Relaxed structures: TaNb

The amount of Hf in TaNb was varied, by putting it in place of one Ta atom (next to 4 Nb and 4 Ta) in cells of 32, 16 and 8 atoms. In each cell the atoms and the lattice relaxed.

Hf substituting for Ta (next to 4 Nb and 4 Ta) in TaNb (P4/nmm), 6.25% Hf, relaxed in PBE (VASP):
{"group": "I4mm", "cell": {"a": 6.646, "c": 26.487}, "sites": [["Hf", "2a", 0, 0, 0.2491], ["Nb", "2a", 0, 0, 0.0005], ["Nb", "2a", 0, 0, 0.1248], ["Nb", "2a", 0, 0, 0.5005], ["Nb", "2a", 0, 0, 0.6245], ["Nb", "4b", 0, 0.5, 0.0004], ["Nb", "4b", 0, 0.5, 0.1247], ["Nb", "8c", 0.2464, 0.2464, 0.6859], ["Nb", "8c", 0.2494, 0.2494, 0.0622], ["Ta", "2a", 0, 0, 0.3749], ["Ta", "2a", 0, 0, 0.7495], ["Ta", "2a", 0, 0, 0.8762], ["Ta", "4b", 0, 0.5, 0.2496], ["Ta", "4b", 0, 0.5, 0.3755], ["Ta", "8c", 0.2459, 0.2459, 0.8135], ["Ta", "8c", 0.2493, 0.2493, 0.4383]]}

Hf substituting for Ta (next to 4 Nb and 4 Ta) in TaNb (P4/nmm), 12.5% Hf, relaxed in PBE (VASP):
16
Lattice="-3.3243 3.3243 0 -3.3243 -3.3243 0 0 -3.3243 13.318" pbc="T T T"
Nb -3.324 -3.324 0.009
Nb -3.324 0 0.011
Nb -4.987 -1.662 1.648
Nb -1.662 -1.662 1.648
Nb -3.324 -3.324 3.309
Nb -3.324 0 3.309
Nb -4.987 -1.662 4.911
Nb -1.662 -1.662 4.911
Hf -3.324 -3.324 6.637
Ta -3.324 0 6.654
Ta -4.987 -1.662 8.393
Ta -1.662 -1.662 8.393
Ta -3.324 -3.324 10.014
Ta -3.324 0 10.015
Ta -4.987 -1.662 11.682
Ta -1.662 -1.662 11.682

Hf substituting for Ta (next to 4 Nb and 4 Ta) in TaNb (P4/nmm), 25% Hf, relaxed in PBE (VASP):
8
Lattice="3.3351 0 0 0 3.3351 0 0 0 13.4161" pbc="T T T"
Nb 0 0 0.006
Nb 1.668 1.668 1.637
Nb 0 0 3.304
Nb 1.668 1.668 4.856
Hf 0 0 6.699
Ta 1.668 1.668 8.549
Ta 0 0 10.119
Ta 1.668 1.668 11.787
